Tetragonal HfTi5Fe4Cu2 from first principles

This crystal was modelled from Zr3Fe2Cu (P4/mmm) by replacing 83.3% of the Zr by Ti in an ordered pattern, then replacing Zr by Hf.

The geometry is from r2SCAN (VASP, 500 eV cutoff) under symmetry constraints. Single-point runs followed with TM (VASP). Values from PBEsol (GPAW) and the machine-learned potential MACE-MPA-0 follow a separate relaxation.

Computing times, on virtual CPUs of a shared Intel Xeon server
Method | k-points | One run
r2SCAN (VASP) | 8×8×8 | not given
r2SCAN (GPAW) | 8×8×8 | 23 min on 8 CPUs
PBEsol (GPAW) | 8×8×8 | 8.1 min on 8 CPUs
TM (VASP) | 8×8×8 | not given
MACE-MPA-0 | n/a | under 1 s on 1 CPU
One run is the wall time to compute the 12-atom cell from scratch, at fixed geometry with those k-points, plus any analysis of its bands, orbitals and charges, which differs between methods.

The properties listed below are for a state with no moment on Fe. TM is Tao and Mo's meta-GGA, which comes from an expansion of the density matrix. The density of states is a broadened average over interpolated bands, and can be 20% or more from the value at the Fermi level itself.

The crystal is tetragonal (I4/mmm). Its primitive cell in extended XYZ format, in Å:
12
Lattice="-2.9818 2.9818 0 -2.9818 -2.9818 0 2.9818 0 9.2192" pbc="T T T"
Fe -1.491 -1.491 1.564
Fe -1.491 1.491 1.564
Fe -1.491 -1.491 7.655
Fe -1.491 1.491 7.655
Cu -1.491 -1.491 4.61
Cu -1.491 1.491 4.61
Ti 0 0 0
Ti 0 0 2.982
Ti -2.982 0 3.012
Ti 0 0 6.207
Ti -2.982 0 6.238
Hf -2.982 0 0

Method | Formation energy (eV/atom) | Volume per atom (Å³) | Bulk modulus (GPa) | Density of states within 0.4 eV of E_F (states/eV per atom)
r2SCAN | −0.137 | 13.66 | n/a | 0.67
PBEsol | −0.293 | 13.44 | n/a | 0.82
MACE-MPA-0 | −0.264 | 13.86 | 145 | n/a
TM | n/a | n/a | n/a | 0.74

It has no band gap in r2SCAN, and the states at the Fermi level are mainly Ti d and Fe d.

At 0 K, MACE-MPA-0 finds no imaginary vibration in a supercell of 48 atoms.